Relaxed structures: CrPd2

In CrPd2, every Cr atom was replaced by Si, Mn or Mo. Each began in the structure of CrPd2, and the atoms and the lattice relaxed within its symmetry.

SiPd2 (I4/mmm), relaxed in PBEsol (VASP):
{"group": "I4/mmm", "cell": {"a": 2.943, "c": 9.552}, "sites": [["Pd", "4e", 0, 0, 0.356], ["Si", "2a", 0, 0, 0]]}

MoPd2 (I4/mmm), relaxed in PBEsol (VASP):
{"group": "I4/mmm", "cell": {"a": 2.727, "c": 11.804}, "sites": [["Mo", "2a", 0, 0, 0], ["Pd", "4e", 0, 0, 0.337]]}

MoPd2 (Fmmm), held on the lattice of CrPd2, relaxed in PBEsol (VASP):
{"group": "Fmmm", "cell": {"a": 3.818, "b": 3.822, "c": 11.352}, "sites": [["Mo", "4a", 0, 0, 0], ["Pd", "8i", 0, 0, 0.3358]]}
